Orthorhombic YIn2GaAs4 from first principles

This crystal was derived from ScIn2AlN4 (Pmmm; itself made from ScN by substitution) by rearranging the Sc and In atoms into a pattern of space group Pmm2, then replacing Sc by Y, then replacing Al by Ga, then replacing N by As.

The geometry is from PBE (420 eV cutoff) under symmetry constraints. Values from the machine-learned potential MACE-MPA-0 follow a separate relaxation.

Computing times, on virtual CPUs of a shared Intel Xeon (Granite Rapids) server
Method | k-points | One run
PBE | 10×7×5 | 2.4 min on 2 CPUs
r2SCAN | 10×7×5 | 2.5 min on 1 CPU
MACE-MPA-0 | n/a | under 1 s on 1 CPU
One run is the wall time to compute the 8-atom cell from scratch, at fixed geometry with those k-points, plus any analysis of its bands, orbitals and charges, which differs between methods.

A machine-learned potential finds that this structure, once disturbed, distorts and gains at least 100 meV per atom. The density of states is a broadened average over interpolated bands, and can be 20% or more from the value at the Fermi level itself.

Property | Method and value
Formation energy (eV/atom) | PBE gives −0.310, MACE-MPA-0 gives −0.322
Volume per atom (Å³) | PBE gives 23.22, MACE-MPA-0 gives 23.06
Density of states at E_F (states/eV per atom) | PBE gives 0.50

It has no band gap in PBE, and the states at the Fermi level are mainly As p. The tight-binding model GFN1-xTB has no result, as it failed a test of convergence.

At 0 K, MACE-MPA-0 finds it unstable, with imaginary vibration at the zone centre (down to 67i cm⁻¹).

The crystal is orthorhombic, Pmm2 (No. 25), with a = 4.051 Å, b = 5.696 Å, c = 8.051 Å. Its sites are As 1b (0, 1/2, 0.986), 1c (1/2, 0, 0.788), 1b (0, 1/2, 0.470), 1c (1/2, 0, 0.253); Ga 1a (0, 0, 0.025); In 1a (0, 0, 0.526), 1d (1/2, 1/2, 0.223); Y 1d (1/2, 1/2, 0.728).